Crystal record: CrReS4 (P2/m)

CrReS4 was modelled from MnReS4 (P2/m; itself made from MnS2 by substitution) by replacing Mn by Cr.

How was it computed?
PBEsol: plane-wave DFT (VASP), gave the structure
PET-OMat-S: machine-learned potential, relaxed for itself

Computing times, on virtual CPUs of a shared server
Method | k-points | One run
PBEsol (VASP) | 7×11×6 | 1.7 min on 2 CPUs
PET-OMat-S | n/a | under 1 s on 1 CPU
One run is the wall time to compute the 6-atom cell from scratch, at fixed geometry with those k-points, plus any analysis of its bands, orbitals and charges, which differs between methods.

A machine-learned potential finds that this structure, once disturbed, distorts and gains at least 42 meV per atom. The density of states is a broadened average over interpolated bands, and can be 20% or more from the value at the Fermi level itself. The properties listed below are for a state with no moment on Cr. The formation energy's elemental references include the S8 molecule.

What does the calculation predict?
Formation energy (eV/atom): PBEsol gives −0.554, PET-OMat-S gives −0.393
Volume per atom (Å³): PBEsol gives 14.59, PET-OMat-S gives 16.03
Bulk modulus (GPa): PET-OMat-S gives 59
Density of states at E_F (states/eV per atom): PBEsol gives 0.37

It has no band gap in PBEsol, and the states at the Fermi level are mainly Cr d and Re d.

What is known of its stability?
At 0 K, PET-OMat-S finds it unstable, with imaginary vibration in a supercell of 24 atoms (down to 212i cm⁻¹).

Where are the atoms?
The crystal is monoclinic (P2/m). Its primitive cell in fractional coordinates:
a, b, c = 4.961, 3.088, 5.716 Å; α, β, γ = 90°, 89.81°, 90°
S 0.6966 0.5 0.1302
S 0.3034 0.5 0.8698
S 0.1813 0 0.3561
S 0.8187 0 0.6439
Cr 0 0 0
Re 0.5 0.5 0.5